Relaxed structures: WMoVSe6

Sheets with different numbers of layers were taken from layered WMoVSe6, stacked as in the bulk. Each sheet stands free in vacuum, and its atoms and in-plane lattice relaxed.

WMoVSe6 (Cm), spin-polarized, relaxed in rVV10:
{"group": "Cm", "cell": {"a": 13.037, "b": 3.361, "c": 10.096, "beta": 120.82}, "sites": [["Mo", "2a", 0.3907, 0.5, 0.7815], ["Se", "2a", 0.0006, 0, 0.254], ["Se", "2a", 0.0608, 0.5, 0.8567], ["Se", "2a", 0.165, 0.5, 0.5821], ["Se", "2a", 0.2253, 0, 0.1962], ["Se", "2a", 0.3264, 0, 0.9179], ["Se", "2a", 0.3887, 0.5, 0.5251], ["V", "2a", 0.2249, 0, 0.449], ["W", "2a", 0.0523, 0.5, 0.1037]]}

A sheet of WMoVSe6 (Cm), 1 layer, spin-polarized, relaxed in r2SCAN+D3(BJ):
9
Lattice="8.7784 -0.0011 0 -0.6212 3.2445 0 0 0 16.4131" pbc="T T F"
Se 0.647 1.806 6.514
Se 3.769 0.722 6.604
Se 6.26 2.88 6.605
Mo 1.834 0.351 8.21
W 7.613 1.458 8.21
V 4.342 2.513 8.21
Se 3.769 0.722 9.815
Se 6.26 2.88 9.814
Se 0.647 1.806 9.905

A sheet of WMoVSe6 (Cm), 1 layer, spin-polarized, relaxed in rVV10:
9
Lattice="8.8957 -0.0022 0 -0.6299 3.29 0 0 0 16.4131" pbc="T T F"
Se 0.655 1.831 6.482
Se 3.824 0.732 6.576
Se 6.337 2.919 6.575
Mo 1.861 0.356 8.21
W 7.712 1.477 8.21
V 4.401 2.548 8.21
Se 3.824 0.732 9.843
Se 6.337 2.919 9.844
Se 0.655 1.831 9.937

A sheet of WMoVSe6 (Cm), 2 layers, spin-polarized, relaxed in r2SCAN+D3(BJ):
18
Lattice="8.7792 -0.0009 0 -0.6212 3.2445 0 0 0 22.8516" pbc="T T F"
Se 0.644 1.805 6.509
Se 3.769 0.722 6.598
Se 6.259 2.88 6.602
Mo 1.834 0.351 8.203
W 7.611 1.457 8.207
V 4.341 2.513 8.206
Se 3.768 0.721 9.807
Se 6.257 2.88 9.809
Se 0.647 1.806 9.893
Se 8.148 3.242 12.962
Se 5.604 1.073 13.05
Se 2.497 2.16 13.05
V 3.689 0.706 14.653
Mo 0.561 1.789 14.652
W 6.335 2.894 14.653
Se 5.606 1.073 16.259
Se 2.495 2.159 16.258
Se 8.151 3.242 16.346

A sheet of WMoVSe6 (Cm), 2 layers, spin-polarized, relaxed in rVV10:
18
Lattice="8.9157 -0.0012 0 -0.6309 3.2954 0 0 0 22.8516" pbc="T T F"
Se 0.654 1.833 6.477
Se 3.835 0.734 6.568
Se 6.35 2.924 6.566
Mo 1.871 0.358 8.199
W 7.72 1.478 8.203
V 4.415 2.553 8.204
Se 3.833 0.734 9.827
Se 6.349 2.924 9.834
Se 0.657 1.834 9.913
Se 8.271 3.292 12.943
Se 5.683 1.088 13.026
Se 2.541 2.195 13.03
V 3.752 0.718 14.656
Mo 0.577 1.819 14.656
W 6.419 2.937 14.658
Se 5.685 1.088 16.295
Se 2.539 2.194 16.288
Se 8.275 3.292 16.375
